Sc4InGaN6 (Pmmm)

Sc4InGaN6 was modelled from Sc2InN3 (Immm; itself made from ScN by substitution) by making a 1 + 1 superlattice of In and Ga (010) planes.

How was it computed?
Structure relaxed by PBE in the program Quantum ESPRESSO. Also run on that structure: mBJ (VASP). Relaxed separately: the machine-learned potential PET-OMat-S and PBEsol (VASP).

Computing times, on virtual CPUs of a shared server
Method | k-points | One run
PBE (Quantum ESPRESSO) | 8×6×3 | 2.2 min on 6 CPUs
PBEsol (VASP) | 8×6×3 | not given
mBJ (VASP) | 8×6×3 | not given
PET-OMat-S | n/a | under 1 s on 1 CPU
One run is the wall time to compute the 12-atom cell from scratch, at fixed geometry with those k-points, plus any analysis of its bands, orbitals and charges, which differs between methods.

Where are the atoms?
The crystal is orthorhombic (Pmmm). Its primitive cell in extended XYZ format, in Å:
12
Lattice="-3.1955 0 0 0 0 -4.5415 0 -9.5037 0" pbc="T T T"
N -1.598 -1.534 0
N 0 -6.441 -2.271
N -1.598 -4.752 0
N 0 0 -2.271
N -1.598 -7.97 0
N 0 -3.063 -2.271
Sc 0 -6.383 0
Sc -1.598 -1.532 -2.271
Sc 0 -3.12 0
Sc -1.598 -7.972 -2.271
Ga 0 0 0
In -1.598 -4.752 -2.271

Sc has 6 N at 2.21 to 2.28 Å; In has 6 N at 2.27 to 2.33 Å; Ga has 6 N at 2.22 to 2.27 Å.

What does the calculation predict?
Property | PBE | mBJ | PET-OMat-S | PBEsol
Band gap (eV) | 1.00 | 1.90 | n/a | 0.89
Formation energy (eV/atom) | −1.174 | n/a | −1.229 | −1.341
Volume per atom (Å³) | 11.49 | n/a | 11.53 | 11.18
Bulk modulus (GPa) | n/a | n/a | 188 | n/a
Harmonic-mean electron mass (m_e) | 0.411 | n/a | n/a | 0.385

In PBE the gap is nearly direct in this ordered cell; the valence edge is mainly N p; the conduction edge is mainly Sc d.

What is known of its stability?
At 0 K, PET-OMat-S finds it unstable, with imaginary vibration at the zone centre (down to 47i cm⁻¹).